Relaxed structures: CrSi

In CrSi, every Cr atom was replaced by V or W. Each began in the structure of CrSi, and the atoms and the lattice relaxed within its symmetry.

CrSi (P213), relaxed in LDA (GPAW):
{"group": "P2_13", "cell": {"a": 4.522}, "sites": [["Cr", "4a", 0.1121, 0.1121, 0.1121], ["Si", "4a", 0.0975, 0.5975, 0.9025]]}

CrSi (P213), relaxed in TPSS (VASP):
{"group": "P2_13", "cell": {"a": 4.554}, "sites": [["Cr", "4a", 0.1117, 0.1117, 0.1117], ["Si", "4a", 0.098, 0.598, 0.902]]}

CrSi (P213), relaxed in MS1 (VASP):
{"group": "P2_13", "cell": {"a": 4.559}, "sites": [["Cr", "4a", 0.1127, 0.1127, 0.1127], ["Si", "4a", 0.0983, 0.5983, 0.9017]]}

VSi (P213), relaxed in MS1 (VASP):
{"group": "P2_13", "cell": {"a": 4.722}, "sites": [["Si", "4a", 0.0971, 0.5971, 0.9029], ["V", "4a", 0.1123, 0.1123, 0.1123]]}

WSi (P213), relaxed in TPSS (VASP):
{"group": "P2_13", "cell": {"a": 4.851}, "sites": [["Si", "4a", 0.0979, 0.5979, 0.9021], ["W", "4a", 0.112, 0.112, 0.112]]}

WSi (P213), relaxed in MS1 (VASP):
{"group": "P2_13", "cell": {"a": 4.848}, "sites": [["Si", "4a", 0.0979, 0.5979, 0.9021], ["W", "4a", 0.1121, 0.1121, 0.1121]]}

VSi (P213), held on the lattice of CrSi, relaxed in r2SCAN (VASP):
{"group": "P2_13", "cell": {"a": 4.558}, "sites": [["Si", "4a", 0.0977, 0.5977, 0.9023], ["V", "4a", 0.1099, 0.1099, 0.1099]]}

VSi (P213), held on the lattice of CrSi, relaxed in PBEsol (VASP):
{"group": "P2_13", "cell": {"a": 4.547}, "sites": [["Si", "4a", 0.0977, 0.5977, 0.9023], ["V", "4a", 0.1095, 0.1095, 0.1095]]}

VSi (P213), held on the lattice of CrSi, relaxed in LDA (GPAW):
{"group": "P2_13", "cell": {"a": 4.521}, "sites": [["Si", "4a", 0.0975, 0.5975, 0.9025], ["V", "4a", 0.1095, 0.1095, 0.1095]]}

VSi (P213), held on the lattice of CrSi, relaxed in MS1 (VASP):
{"group": "P2_13", "cell": {"a": 4.559}, "sites": [["Si", "4a", 0.0975, 0.5975, 0.9025], ["V", "4a", 0.1097, 0.1097, 0.1097]]}
